Relaxed structures: InGaS3

In InGaS3, every S atom was replaced by Se or Te. Each began in the structure of InGaS3, and the atoms and the lattice relaxed within its symmetry.

InGaSe3 (R32), relaxed in PBE (GPAW):
{"group": "R32", "cell": {"a": 6.806, "c": 18.268}, "sites": [["Ga", "6c", 0, 0, 0.1043], ["In", "6c", 0, 0, 0.3952], ["Se", "9d", 0, 0.284, 0], ["Se", "9e", 0, 0.6866, 0.5]]}

InGaTe3 (R32), unstable to distortion according to a learned potential, relaxed in PBE (GPAW):
{"group": "R32", "cell": {"a": 7.357, "c": 19.824}, "sites": [["Ga", "6c", 0, 0, 0.1048], ["In", "6c", 0, 0, 0.3953], ["Te", "9d", 0, 0.2841, 0], ["Te", "9e", 0, 0.689, 0.5]]}

InGaSe3 (R32), held on the lattice of InGaS3, relaxed in PBE (GPAW):
{"group": "R32", "cell": {"a": 6.45, "c": 17.303}, "sites": [["Ga", "6c", 0, 0, 0.1048], ["In", "6c", 0, 0, 0.395], ["Se", "9d", 0, 0.2848, 0], ["Se", "9e", 0, 0.6841, 0.5]]}
